Relaxed structures: InGa2N3

One point defect at a time was put into InGa2N3: Ga-on-N antisite (site 1 of 6); In vacancy (site 2 of 2); In interstitial. The perfect cell has 36 atoms. Its lattice was held, and the atoms relaxed.

A neutral Ga-on-N antisite (site 1 of 6) in InGa2N3 (P3m1), 36-atom cell, spin-polarized, relaxed in PBEsol (Quantum ESPRESSO):
{"group": "P31m", "cell": {"a": 5.707, "c": 16.231}, "sites": [["Ga", "1a", 0, 0, 0.1513], ["Ga", "1a", 0, 0, 0.7171], ["Ga", "1a", 0, 0, 0.8577], ["Ga", "2b", "1/3", "2/3", 0.1561], ["Ga", "2b", "1/3", "2/3", 0.8421], ["Ga", "3c", 0, 0.6099, 0.6702], ["Ga", "3c", 0, 0.6595, 0.0011], ["In", "1a", 0, 0, 0.518], ["In", "2b", "1/3", "2/3", 0.495], ["In", "3c", 0, 0.6784, 0.3212], ["N", "1a", 0, 0, 0.0321], ["N", "1a", 0, 0, 0.3842], ["N", "2b", "1/3", "2/3", 0.0378], ["N", "2b", "1/3", "2/3", 0.3669], ["N", "2b", "1/3", "2/3", 0.7194], ["N", "3c", 0, 0.6469, 0.5538], ["N", "3c", 0, 0.6543, 0.8826], ["N", "3c", 0, 0.6703, 0.1893]]}

A neutral In vacancy (site 2 of 2) in InGa2N3 (P3m1), 36-atom cell, spin-polarized, relaxed in PBEsol (Quantum ESPRESSO):
{"group": "P31m", "cell": {"a": 5.707, "c": 16.231}, "sites": [["Ga", "1a", 0, 0, 0.6817], ["Ga", "1a", 0, 0, 0.9966], ["Ga", "2b", "1/3", "2/3", 0.6808], ["Ga", "2b", "1/3", "2/3", 0.9955], ["Ga", "3c", 0, 0.3331, 0.8385], ["Ga", "3c", 0, 0.3337, 0.1534], ["In", "2b", "1/3", "2/3", 0.3221], ["In", "3c", 0, 0.3306, 0.5078], ["N", "1a", 0, 0, 0.1776], ["N", "1a", 0, 0, 0.5635], ["N", "1a", 0, 0, 0.8755], ["N", "2b", "1/3", "2/3", 0.1892], ["N", "2b", "1/3", "2/3", 0.562], ["N", "2b", "1/3", "2/3", 0.875], ["N", "3c", 0, 0.3321, 0.3779], ["N", "3c", 0, 0.3338, 0.7181], ["N", "3c", 0, 0.335, 0.0318]]}

A neutral In interstitial in InGa2N3 (P3m1), 36-atom cell, relaxed in PBEsol (Quantum ESPRESSO):
37
Lattice="-4.9421 -2.8533 0 0 5.7067 0 0 0 -16.2312" pbc="T T T"
Ga -4.876 0.922 -16.151
Ga -1.559 0.922 -15.925
Ga -3.203 3.795 -15.944
N -4.859 0.924 -14.194
N -1.561 0.92 -14.025
N -3.212 3.787 -14.04
Ga -3.245 -0.006 -13.535
Ga -4.855 2.792 -13.531
Ga -1.537 2.848 -13.535
N -3.249 -0.004 -11.623
N -4.864 2.802 -11.611
N -1.547 2.85 -11.614
Ga -1.58 0.928 -11.118
Ga -3.22 3.794 -11.11
Ga -4.861 0.927 -10.977
N -1.598 0.925 -9.238
N -3.228 3.813 -9.229
N -4.86 0.927 -9.036
In -4.876 -2.784 -8.395
In -1.653 2.793 -8.396
In -3.149 -0.055 -8.307
N -0.02 0.187 -6.287
N -1.804 2.807 -6.287
N -3.157 -0.039 -6.18
In -0.052 3.857 -6.007
In -3.317 -1.907 -5.208
In -1.612 1.021 -5.192
In -4.478 0.602 -3.5
N -3.509 2.779 -3.352
N -1.31 1.224 -3.063
N -1.127 4.345 -2.507
Ga -2.573 -0.206 -2.261
Ga -4.923 -2.619 -2.221
Ga -1.993 2.721 -2.214
N -3.147 -0.039 -0.38
N -1.635 2.761 -0.299
N -4.831 2.898 -0.314
